Relaxed structures: SnSi5

In SnSi5, one Si atom in 20 (site 2 of 5) was replaced by Mg, P or As. All runs used one cell of 24 atoms, in which the atoms and the lattice relaxed.

Mg substituting for Si (site 2 of 5) in SnSi5 (P3m1), 1 in 20, relaxed in PBE (Quantum ESPRESSO):
{"group": "P3m1", "cell": {"a": 8.013, "c": 10.032}, "sites": [["Mg", "1a", 0, 0, 0.8134], ["Si", "1b", "1/3", "2/3", 0.5071], ["Si", "1b", "1/3", "2/3", 0.7423], ["Si", "1c", "2/3", "1/3", 0.1802], ["Si", "1c", "2/3", "1/3", 0.4121], ["Si", "3d", 0.0002, 0.5001, 0.817], ["Si", "3d", 0.1659, 0.3319, 0.1949], ["Si", "3d", 0.1684, 0.3368, 0.4295], ["Si", "3d", 0.34, 0.17, 0.4983], ["Si", "3d", 0.3564, 0.1782, 0.7325], ["Sn", "1a", 0, 0, 0.0858], ["Sn", "3d", 0.0047, 0.5023, 0.0808]]}

P substituting for Si (site 2 of 5) in SnSi5 (P3m1), 1 in 20, relaxed in PBE (Quantum ESPRESSO):
{"group": "P3m1", "cell": {"a": 8.018, "c": 9.761}, "sites": [["P", "1a", 0, 0, 0.8133], ["Si", "1b", "1/3", "2/3", 0.4981], ["Si", "1b", "1/3", "2/3", 0.7407], ["Si", "1c", "2/3", "1/3", 0.1898], ["Si", "1c", "2/3", "1/3", 0.4319], ["Si", "3d", 0.0007, 0.5003, 0.8144], ["Si", "3d", 0.1663, 0.3325, 0.4252], ["Si", "3d", 0.1677, 0.3353, 0.1836], ["Si", "3d", 0.3316, 0.1658, 0.5007], ["Si", "3d", 0.3348, 0.1674, 0.7425], ["Sn", "1a", 0, 0, 0.0825], ["Sn", "3d", 0.5014, 0.0027, 0.0815]]}

As substituting for Si (site 2 of 5) in SnSi5 (P3m1), 1 in 20, relaxed in PBE (Quantum ESPRESSO):
{"group": "P3m1", "cell": {"a": 8.047, "c": 9.813}, "sites": [["As", "1a", 0, 0, 0.8144], ["Si", "1b", "1/3", "2/3", 0.4993], ["Si", "1b", "1/3", "2/3", 0.7407], ["Si", "1c", "2/3", "1/3", 0.1863], ["Si", "1c", "2/3", "1/3", 0.4269], ["Si", "3d", 0.0006, 0.5003, 0.8148], ["Si", "3d", 0.1667, 0.3334, 0.4264], ["Si", "3d", 0.1687, 0.3374, 0.1858], ["Si", "3d", 0.3332, 0.1666, 0.4993], ["Si", "3d", 0.3461, 0.1731, 0.7396], ["Sn", "1a", 0, 0, 0.091], ["Sn", "3d", 0.5009, 0.0018, 0.0813]]}
